Relaxed structures: CaPt3P

Films of CaPt3P with (100) faces were cut to different thicknesses. Each has the bulk's composition, and bare surfaces. Indices refer to the conventional cell of the ordered crystal (I4mm). The in-plane lattice was held at the bulk's, and all atoms relaxed.

CaPt3P (I4mm), relaxed in r2SCAN+SOC:
{"group": "I4mm", "cell": {"a": 4.007, "c": 10.807}, "sites": [["Ca", "2a", 0, 0, 0.9993], ["P", "2a", 0, 0, 0.3743], ["Pt", "2a", 0, 0, 0.5786], ["Pt", "4b", 0, 0.5, 0.2582]]}

The (100) surface of CaPt3P (I4mm), 4.0 Å film, relaxed in r2SCAN:
10
Lattice="4.0123 0 0 0 10.8139 0 0 0 14.99" pbc="T T F"
Pt 0 1.882 5.598
P 2.006 0.923 5.904
Ca 2.006 6.323 6.762
Pt 2.006 2.973 7.07
Pt 2.006 9.867 7.113
Pt 0 4.46 7.877
Pt 0 8.38 7.92
Ca 0 0.916 8.228
P 0 6.33 9.086
Pt 2.006 7.289 9.392

The (100) surface of CaPt3P (I4mm), 4.0 Å film, relaxed in PBEsol:
10
Lattice="3.9801 0 0 0 10.7886 0 0 0 14.99" pbc="T T F"
Pt 0 1.919 5.638
P 1.99 0.924 5.911
Ca 1.99 6.277 6.759
Pt 1.99 2.965 7.112
Pt 1.99 9.831 7.094
Pt 0 4.437 7.896
Pt 0 8.359 7.878
Ca 0 0.883 8.231
P 0 6.318 9.079
Pt 1.99 7.313 9.352

The (100) surface of CaPt3P (I4mm), 4.0 Å film, relaxed in r2SCAN+SOC:
10
Lattice="4.0076 0 0 0 10.808 0 0 0 14.99" pbc="T T F"
Pt 0 1.905 5.635
P 2.004 0.931 5.913
Ca 2.004 6.292 6.744
Pt 2.004 2.979 7.095
Pt 2.004 9.849 7.092
Pt 0 4.445 7.898
Pt 0 8.383 7.895
Ca 0 0.888 8.246
P 0 6.335 9.077
Pt 2.004 7.309 9.355

The (100) surface of CaPt3P (I4mm), 6.0 Å film, relaxed in r2SCAN:
15
Lattice="4.0123 0 0 0 10.8139 0 0 0 16.98" pbc="T T F"
P 2.006 1.422 6.26
Pt 2.006 9.998 6.406
Pt 0 2.422 6.642
Ca 2.006 5.466 6.586
Pt 0 8.18 6.698
Pt 2.006 2.592 8.49
Pt 0 4.54 8.49
P 0 6.756 8.49
Pt 2.006 7.923 8.49
Ca 0 10.745 8.49
Pt 0 2.422 10.338
Pt 0 8.18 10.282
Ca 2.006 5.466 10.394
Pt 2.006 9.998 10.574
P 2.006 1.422 10.72

The (100) surface of CaPt3P (I4mm), 6.0 Å film, relaxed in PBEsol:
15
Lattice="3.9801 0 0 0 10.7886 0 0 0 16.98" pbc="T T F"
P 1.99 1.395 6.28
Pt 1.99 9.955 6.417
Ca 1.99 5.473 6.599
Pt 0 2.423 6.657
Pt 0 8.169 6.701
Pt 1.99 2.592 8.49
Pt 0 4.521 8.49
P 0 6.735 8.49
Pt 1.99 7.932 8.49
Ca 0 10.715 8.49
Pt 0 2.423 10.323
Pt 0 8.169 10.279
Ca 1.99 5.473 10.381
Pt 1.99 9.955 10.563
P 1.99 1.395 10.7

The (100) surface of CaPt3P (I4mm), 6.0 Å film, relaxed in r2SCAN+SOC:
15
Lattice="4.0076 0 0 0 10.808 0 0 0 16.98" pbc="T T F"
P 2.004 1.408 6.269
Pt 2.004 9.978 6.403
Pt 0 2.421 6.65
Ca 2.004 5.469 6.584
Pt 0 8.187 6.701
Pt 2.004 2.598 8.49
Pt 0 4.531 8.49
P 0 6.748 8.49
Pt 2.004 7.936 8.49
Ca 0 10.743 8.49
Pt 0 2.421 10.33
Pt 0 8.187 10.279
Ca 2.004 5.469 10.396
Pt 2.004 9.978 10.577
P 2.004 1.408 10.711

The (100) surface of CaPt3P (I4mm), 8.0 Å film, relaxed in r2SCAN:
20
Lattice="4.0123 0 0 0 10.8139 0 0 0 18.97" pbc="T T F"
P 2.006 1.353 6.207
Pt 2.006 9.947 6.401
Ca 2.006 5.686 6.503
Pt 0 2.338 6.614
Pt 0 8.179 6.755
Pt 0 4.567 8.279
Pt 2.006 2.597 8.442
P 0 6.768 8.548
Ca 0 10.741 8.457
Pt 2.006 7.981 8.576
P 2.006 1.361 10.422
Pt 0 2.574 10.394
Ca 2.006 5.334 10.513
Pt 0 8.004 10.528
Pt 2.006 9.974 10.691
Pt 2.006 2.772 12.215
Pt 2.006 7.745 12.356
Ca 0 0.279 12.467
Pt 0 4.54 12.569
P 0 6.76 12.763

The (100) surface of CaPt3P (I4mm), 8.0 Å film, relaxed in PBEsol:
20
Lattice="3.9801 0 0 0 10.7886 0 0 0 18.97" pbc="T T F"
P 1.99 1.329 6.231
Pt 1.99 9.904 6.431
Ca 1.99 5.687 6.525
Pt 0 2.336 6.631
Pt 0 8.158 6.773
Pt 0 4.545 8.285
Pt 1.99 2.613 8.446
Ca 0 10.716 8.471
P 0 6.743 8.567
Pt 1.99 7.985 8.586
P 1.99 1.349 10.403
Pt 0 2.591 10.384
Ca 1.99 5.321 10.499
Pt 0 8.007 10.525
Pt 1.99 9.94 10.685
Pt 1.99 2.764 12.197
Pt 1.99 7.73 12.339
Ca 0 0.293 12.445
Pt 0 4.509 12.539
P 0 6.723 12.739

The (100) surface of CaPt3P (I4mm), 8.0 Å film, relaxed in r2SCAN+SOC:
20
Lattice="4.0076 0 0 0 10.808 0 0 0 18.97" pbc="T T F"
P 2.004 1.345 6.214
Pt 2.004 9.931 6.408
Ca 2.004 5.682 6.501
Pt 0 2.337 6.627
Pt 0 8.185 6.758
Pt 0 4.554 8.278
Pt 2.004 2.604 8.451
P 0 6.757 8.542
Ca 0 10.739 8.47
Pt 2.004 7.989 8.574
P 2.004 1.353 10.428
Pt 0 2.585 10.396
Ca 2.004 5.335 10.5
Pt 0 8.008 10.519
Pt 2.004 9.958 10.692
Pt 2.004 2.781 12.212
Pt 2.004 7.741 12.343
Ca 0 0.278 12.469
Pt 0 4.527 12.562
P 0 6.749 12.756
